Relaxed structures: Cu2CdGeS4

The amount of Hg in Cu2CdGeS4 was varied, by putting it in place of one Cd atom in cells of 64 and 32 atoms. In each cell the atoms and the lattice relaxed.

Cu2CdGeS4 (Pmn21), relaxed in HSE06 (our DFT code):
{"group": "Pmn2_1", "cell": {"a": 7.739, "b": 6.589, "c": 6.322}, "sites": [["Cd", "2a", 0, 0.3437, 0.4918], ["Cu", "4b", 0.2488, 0.1736, 0.995], ["Ge", "2a", 0, 0.6779, 0.9907], ["S", "2a", 0, 0.3513, 0.8949], ["S", "2a", 0, 0.7015, 0.3438], ["S", "4b", 0.2296, 0.8418, 0.8619]]}

Cu2CdGeS4 (Pmn21), relaxed in BEEF-vdW (VASP):
{"group": "Pmn2_1", "cell": {"a": 7.828, "b": 6.66, "c": 6.404}, "sites": [["Cd", "2a", 0, 0.3435, 0.4931], ["Cu", "4b", 0.249, 0.1723, 0.995], ["Ge", "2a", 0, 0.6775, 0.9907], ["S", "2a", 0, 0.347, 0.8973], ["S", "2a", 0, 0.7042, 0.3459], ["S", "4b", 0.2299, 0.844, 0.8591]]}

Hg substituting for Cd in Cu2CdGeS4 (Pmn21), 12.5% Hg, relaxed in HSE06 (our DFT code):
64
Lattice="7.738 6.5913 6.324 -7.738 -6.593 6.3258 7.738 -6.593 6.3258" pbc="T T T"
Cd 0 -2.269 3.214
Ge 3.869 -2.125 3.221
Cu 1.944 1.146 3.193
S 3.871 2.314 3.828
S 2.093 -1.042 4.032
Cu 1.931 -1.14 6.35
Ge 0 -4.47 6.383
Ge 7.738 -4.468 6.384
Cd -3.868 -4.326 6.378
Cd 3.868 -4.326 6.378
Cu 5.813 -1.145 6.359
Ge 7.738 2.125 6.386
Cd 3.869 2.266 6.377
S 0 -2.307 6.966
S 7.738 -2.316 6.992
S 7.738 4.277 6.991
S -5.961 -5.549 7.199
S -1.776 -5.549 7.201
S 1.776 -5.549 7.201
S 5.961 -5.549 7.199
S 1.777 1.043 7.2
S 5.961 1.042 7.199
S 3.867 -1.968 7.314
Cd 0 -8.863 9.541
Ge 3.869 -8.718 9.547
Cu -1.945 -5.454 9.523
Cu 1.945 -5.454 9.523
Cu 5.794 -5.447 9.519
Hg 0 -2.272 9.515
Cd 7.738 -2.269 9.541
Ge 3.866 -2.126 9.547
Ge 11.61 -2.126 9.547
Cu 1.947 1.142 9.521
Cu 5.794 1.14 9.518
Cu 9.682 1.14 9.518
S 3.867 -4.279 10.154
S 3.871 2.313 10.153
S 11.605 2.313 10.153
S -2.092 -7.64 10.364
S 2.092 -7.64 10.364
S 5.645 -7.635 10.357
S 2.093 -1.039 10.367
S 5.644 -1.045 10.361
S 9.832 -1.045 10.361
S 0 -4.638 10.478
S 7.738 -4.626 10.478
S 7.738 1.963 10.474
Cu 1.925 -7.738 12.684
Cu 5.807 -7.733 12.675
Ge 7.738 -4.47 12.711
Cd 3.869 -4.327 12.703
Cu 1.926 -1.146 12.686
Cu 5.814 -1.144 12.682
Cu 9.662 -1.144 12.682
Cu 13.55 -1.146 12.686
S 7.738 -2.316 13.316
S 1.777 -5.551 13.525
S 5.961 -5.55 13.526
S 3.871 -8.561 13.64
S 3.871 -1.969 13.639
S 11.605 -1.969 13.639
Cu 5.791 -5.451 15.847
S 5.645 -7.632 16.693
S 7.738 -4.629 16.801

Hg substituting for Cd in Cu2CdGeS4 (Pmn21), 12.5% Hg, relaxed in PBEsol (our DFT code):
64
Lattice="7.6345 6.4921 6.2473 -7.6345 -6.4934 6.2486 7.6345 -6.4934 6.2486" pbc="T T T"
Cd 0 -2.229 3.16
Ge 3.817 -2.103 3.183
Cu 1.918 1.118 3.156
S 3.82 2.211 3.768
S 2.042 -0.992 4.014
Ge 0 -4.392 6.305
Ge 7.635 -4.392 6.307
Cd -3.815 -4.264 6.291
Cd 3.815 -4.264 6.291
Cu 1.907 -1.109 6.273
Cu 5.733 -1.113 6.283
Ge 7.635 2.099 6.308
Cd 3.817 2.228 6.289
S 0 -2.198 6.861
S 7.635 -2.21 6.892
S 7.635 4.283 6.886
S -5.858 -5.496 7.146
S -1.774 -5.497 7.147
S 1.775 -5.497 7.147
S 5.858 -5.496 7.146
S 1.776 0.995 7.147
S 5.858 0.994 7.146
S 3.816 -1.912 7.18
Cd 0 -8.725 9.415
Ge 3.818 -8.596 9.432
Cu -1.919 -5.389 9.407
Cu 1.919 -5.389 9.407
Cu 5.717 -5.376 9.405
Hg 0 -2.244 9.388
Cd 7.635 -2.232 9.413
Ge 3.814 -2.099 9.434
Ge 11.455 -2.099 9.434
Cu 1.922 1.114 9.407
Cu 5.72 1.109 9.404
Cu 9.549 1.109 9.404
S 3.814 -4.282 10.016
S 3.821 2.208 10.016
S 11.448 2.208 10.016
S -2.042 -7.494 10.272
S 2.042 -7.494 10.272
S 5.593 -7.486 10.263
S 0 -4.609 10.305
S 7.635 -4.583 10.305
S 2.045 -0.986 10.277
S 5.594 -0.997 10.27
S 9.675 -0.997 10.27
S 7.635 1.91 10.299
Cu 1.902 -7.607 12.531
Cu 5.728 -7.602 12.521
Cd 3.818 -4.266 12.537
Cu 1.904 -1.112 12.532
Cu 5.736 -1.113 12.529
Cu 9.533 -1.113 12.529
Cu 13.365 -1.112 12.532
Ge 7.635 -4.394 12.558
S 7.635 -2.211 13.141
S 3.819 -8.405 13.429
S 1.777 -5.5 13.394
S 5.858 -5.499 13.396
S 3.82 -1.913 13.426
S 11.449 -1.913 13.426
Cu 5.713 -5.38 15.656
S 5.59 -7.479 16.526
S 7.635 -4.585 16.551

Hg substituting for Cd in Cu2CdGeS4 (Pmn21), 12.5% Hg, relaxed in r2SCAN (our DFT code):
64
Lattice="7.6987 6.5363 6.2947 -7.6987 -6.5378 6.2963 7.6987 -6.5378 6.2963" pbc="T T T"
Cd 0 -2.239 3.188
Ge 3.85 -2.109 3.205
Cu 1.932 1.129 3.179
S 3.852 2.257 3.792
S 2.077 -1.012 4.036
Ge 0 -4.431 6.35
Cd -3.848 -4.299 6.34
Cd 3.848 -4.299 6.34
Cu 1.925 -1.12 6.319
Cu 5.779 -1.126 6.33
Cd 3.849 2.237 6.338
Ge 7.699 -4.43 6.353
Ge 7.699 2.107 6.355
S 7.699 -2.257 6.94
S 0 -2.245 6.902
S 7.699 4.28 6.938
S -5.925 -5.521 7.191
S -1.772 -5.521 7.193
S 1.772 -5.521 7.193
S 5.925 -5.521 7.191
S 1.774 1.014 7.193
S 5.924 1.013 7.191
S 3.847 -1.931 7.259
Cd 0 -8.779 9.489
Ge 3.849 -8.647 9.502
Cu -1.932 -5.42 9.48
Cu 1.932 -5.42 9.48
Cu 5.767 -5.409 9.475
Hg 0 -2.246 9.451
Cd 7.699 -2.241 9.487
Ge 3.846 -2.107 9.504
Ge 11.551 -2.107 9.504
Cu 1.937 1.122 9.479
Cu 5.769 1.12 9.474
Cu 9.629 1.12 9.474
S 3.847 -4.281 10.088
S 3.853 2.255 10.088
S 11.544 2.255 10.088
S -2.076 -7.557 10.341
S 2.076 -7.557 10.341
S 5.622 -7.55 10.332
S 2.08 -1.007 10.348
S 5.623 -1.017 10.339
S 9.774 -1.017 10.339
S 0 -4.629 10.409
S 7.699 -4.609 10.408
S 7.699 1.927 10.401
Cu 1.919 -7.663 12.626
Cu 5.774 -7.658 12.615
Cd 3.85 -4.301 12.634
Cu 1.921 -1.125 12.627
Cu 5.783 -1.124 12.624
Cu 9.615 -1.124 12.624
Cu 13.476 -1.125 12.627
Ge 7.699 -4.431 12.652
S 7.699 -2.258 13.237
S 1.774 -5.524 13.487
S 5.925 -5.524 13.489
S 3.851 -8.469 13.556
S 3.852 -1.932 13.553
S 11.545 -1.932 13.553
Cu 5.762 -5.415 15.776
S 5.618 -7.544 16.644
S 7.699 -4.611 16.701

Hg substituting for Cd in Cu2CdGeS4 (Pmn21), 12.5% Hg, relaxed in BEEF-vdW (VASP):
64
Lattice="7.8318 6.6595 6.4084 -7.8318 -6.6611 6.41 7.8318 -6.6611 6.41" pbc="T T T"
Cd 0 -2.29 3.243
Cu 1.965 1.149 3.238
Ge 3.916 -2.151 3.263
S 3.918 2.311 3.863
S 2.116 -1.04 4.101
Cu 1.96 -1.141 6.434
Cu 5.879 -1.146 6.445
Ge 0 -4.513 6.462
Ge 7.832 -4.511 6.468
Cd -3.914 -4.372 6.455
Cd 3.914 -4.372 6.455
Ge 7.832 2.146 6.471
Cd 3.916 2.286 6.452
S 0 -2.298 7.021
S 7.832 -2.31 7.067
S 7.832 4.35 7.063
S -6.031 -5.617 7.315
S -1.798 -5.618 7.315
S 1.798 -5.618 7.315
S 6.031 -5.617 7.315
S 1.8 1.041 7.315
S 6.03 1.04 7.315
S 3.915 -1.971 7.4
Cu 5.866 -5.512 9.648
Hg 0 -2.293 9.629
Cu 5.869 1.14 9.647
Cu 9.795 1.14 9.647
Cd 0 -8.953 9.661
Ge 3.916 -8.812 9.673
Cu -1.966 -5.522 9.652
Cu 1.966 -5.522 9.652
Cd 7.832 -2.294 9.656
Ge 3.918 -2.148 9.676
Ge 11.746 -2.148 9.676
Cu 1.971 1.146 9.651
S 3.914 -4.35 10.273
S 3.92 2.308 10.274
S 11.743 2.308 10.274
S -2.117 -7.707 10.52
S 2.117 -7.707 10.52
S 5.715 -7.701 10.511
S 2.132 -1.027 10.531
S 5.721 -1.045 10.518
S 9.942 -1.045 10.518
S 0 -4.722 10.609
S 7.832 -4.694 10.605
S 7.832 1.966 10.596
Cu 5.872 -7.802 12.844
Cu 1.953 -7.807 12.855
Ge 7.832 -4.513 12.881
Cd 3.916 -4.375 12.862
Cu 1.956 -1.145 12.859
Cu 5.883 -1.145 12.853
Cu 9.781 -1.145 12.853
Cu 13.708 -1.145 12.859
S 7.832 -2.312 13.48
S 1.802 -5.621 13.725
S 6.031 -5.62 13.725
S 3.917 -8.632 13.81
S 3.92 -1.973 13.807
S 11.744 -1.973 13.807
Cu 5.861 -5.515 16.061
S 5.7 -7.688 16.941
S 7.832 -4.696 17.012

Hg substituting for Cd in Cu2CdGeS4 (Pmn21), 25% Hg, relaxed in HSE06 (our DFT code):
32
Lattice="0 -6.5915 -6.3254 0 6.5943 -6.3284 7.737 -0.0014 6.3269" pbc="T T T"
Cu 1.944 1.143 -9.457
Cd 0 -2.269 -9.438
S 2.094 -1.043 -8.619
S 0 1.957 -8.499
Ge 0 -4.468 -6.269
Cu 1.929 -1.138 -6.301
Cu 5.811 -1.141 -6.289
Ge 0 2.128 -6.265
Cd 3.868 2.269 -6.275
S 0 -2.305 -5.683
S 0 4.28 -5.66
S 1.776 -5.546 -5.45
S 1.777 1.045 -5.451
S 5.961 1.047 -5.452
S 3.866 -1.966 -5.336
Hg 0 -2.271 -3.133
Ge 3.864 -2.125 -3.104
Cu 1.948 1.143 -3.13
Cu 5.793 1.142 -3.13
Ge 3.873 4.468 -3.105
S 3.866 -4.277 -2.496
S 3.871 2.316 -2.497
S 2.093 -1.038 -2.282
S 5.643 -1.044 -2.292
S 5.644 5.555 -2.283
S 0 1.965 -2.177
Cu 1.926 -1.143 0.038
Cu 5.808 -1.139 0.026
Cd 3.869 2.268 0.052
S 5.96 1.044 0.876
S 3.871 -1.967 0.991
Cu 5.789 1.142 3.197

Hg substituting for Cd in Cu2CdGeS4 (Pmn21), 25% Hg, relaxed in PBEsol (our DFT code):
32
Lattice="0 -6.492 -6.2496 0 6.4944 -6.2521 7.6356 -0.0012 6.2509" pbc="T T T"
Cd 0 -2.233 -9.338
Cu 1.916 1.11 -9.342
S 2.042 -0.997 -8.484
S 0 1.892 -8.44
Ge 0 -4.39 -6.195
Cu 1.906 -1.106 -6.226
Cu 5.732 -1.108 -6.211
Ge 0 2.102 -6.187
Cd 3.817 2.231 -6.209
S 0 -2.196 -5.638
S 0 4.286 -5.609
S 1.775 -5.493 -5.35
S 5.86 1.001 -5.352
S 3.815 -1.91 -5.318
S 1.777 0.997 -5.349
Hg 0 -2.24 -3.111
Ge 3.812 -2.1 -3.064
Cu 1.924 1.112 -3.089
Cu 5.719 1.109 -3.091
Ge 3.824 4.393 -3.065
S 3.813 -4.283 -2.479
S 3.822 2.21 -2.481
S 2.044 -0.986 -2.217
S 5.593 -0.998 -2.233
S 0 1.906 -2.198
S 5.591 5.507 -2.218
Cu 1.904 -1.11 0.04
Cu 5.729 -1.108 0.025
Cd 3.819 2.23 0.041
S 3.821 -1.911 0.933
S 5.858 0.995 0.902
Cu 5.712 1.111 3.162

Hg substituting for Cd in Cu2CdGeS4 (Pmn21), 25% Hg, relaxed in r2SCAN (our DFT code):
32
Lattice="0 -6.5365 -6.2971 0 6.5394 -6.3001 7.6996 -0.0014 6.2986" pbc="T T T"
Cd 0 -2.242 -9.407
Cu 1.93 1.123 -9.413
S 2.077 -1.016 -8.557
S 0 1.912 -8.48
Cu 1.923 -1.118 -6.274
Cu 5.778 -1.121 -6.26
Cd 3.849 2.24 -6.255
Ge 0 -4.429 -6.245
Ge 0 2.11 -6.236
S 0 -2.243 -5.689
S 0 4.284 -5.655
S 1.773 -5.517 -5.4
S 1.775 1.016 -5.399
S 5.927 1.021 -5.401
S 3.846 -1.929 -5.334
Hg 0 -2.245 -3.139
Ge 3.844 -2.107 -3.089
Cu 1.939 1.123 -3.113
Cu 5.77 1.121 -3.114
Ge 3.855 4.431 -3.091
S 3.845 -4.28 -2.502
S 3.855 2.258 -2.504
S 5.622 -1.018 -2.259
S 2.08 -1.005 -2.242
S 0 1.925 -2.191
S 5.619 5.533 -2.243
Cu 1.922 -1.122 0.039
Cu 5.776 -1.12 0.025
Cd 3.851 2.239 0.043
S 5.925 1.015 0.9
S 3.853 -1.931 0.965
Cu 5.76 1.122 3.186

Hg substituting for Cd in Cu2CdGeS4 (Pmn21), 25% Hg, relaxed in BEEF-vdW (VASP):
32
Lattice="0 -6.6599 -6.4113 0 6.6621 -6.4135 7.8361 -0.0011 6.4124" pbc="T T T"
Cd 0 -2.296 -9.579
Cu 1.965 1.145 -9.583
S 2.115 -1.043 -8.722
S 0 1.94 -8.622
Ge 0 -4.511 -6.36
Cu 1.959 -1.137 -6.389
Cu 5.879 -1.146 -6.369
Cd 3.917 2.289 -6.367
Ge 0 2.148 -6.348
S 0 -2.295 -5.799
S 0 4.351 -5.756
S 1.799 -5.615 -5.506
S 1.803 1.042 -5.502
S 6.037 1.046 -5.507
S 3.913 -1.97 -5.421
Hg 0 -2.291 -3.191
Cu 1.976 1.148 -3.167
Cu 5.871 1.144 -3.171
Ge 3.915 -2.148 -3.144
Ge 3.921 4.513 -3.145
S 3.912 -4.35 -2.544
S 3.924 2.311 -2.545
S 2.132 -1.025 -2.285
S 5.721 -1.044 -2.309
S 5.704 5.636 -2.286
S 0 1.961 -2.224
Cu 1.957 -1.147 0.044
Cu 5.877 -1.138 0.023
Cd 3.919 2.288 0.046
S 6.033 1.041 0.91
S 3.923 -1.971 0.991
Cu 5.86 1.147 3.245
